Relaxed structures: In2AlPSb2

In In2AlPSb2, every P atom was replaced by N or As. Each began in the structure of In2AlPSb2, and the atoms and the lattice relaxed within its symmetry.

In2AlAsSb2 (Cm), relaxed in PBEsol (VASP):
{"group": "Cm", "cell": {"a": 14.598, "b": 4.426, "c": 6.25, "beta": 115.05}, "sites": [["Al", "2a", 0.1574, 0.5, 0.6682], ["As", "2a", 0.0065, 0.5, 0.7482], ["In", "2a", 0.0028, 0, 0.9825], ["In", "2a", 0.3402, 0, 0.3498], ["Sb", "2a", 0.1652, 0, 0.4353], ["Sb", "2a", 0.3278, 0.5, 0.066]]}

In2AlAsSb2 (Cm), held on the lattice of In2AlPSb2, relaxed in PBEsol (VASP):
{"group": "Cm", "cell": {"a": 14.399, "b": 4.378, "c": 6.168, "beta": 114.93}, "sites": [["Al", "2a", 0.1574, 0.5, 0.6675], ["As", "2a", 0.0065, 0.5, 0.749], ["In", "2a", 0.0029, 0, 0.9825], ["In", "2a", 0.3405, 0, 0.3502], ["Sb", "2a", 0.1652, 0, 0.4353], ["Sb", "2a", 0.3276, 0.5, 0.0656]]}
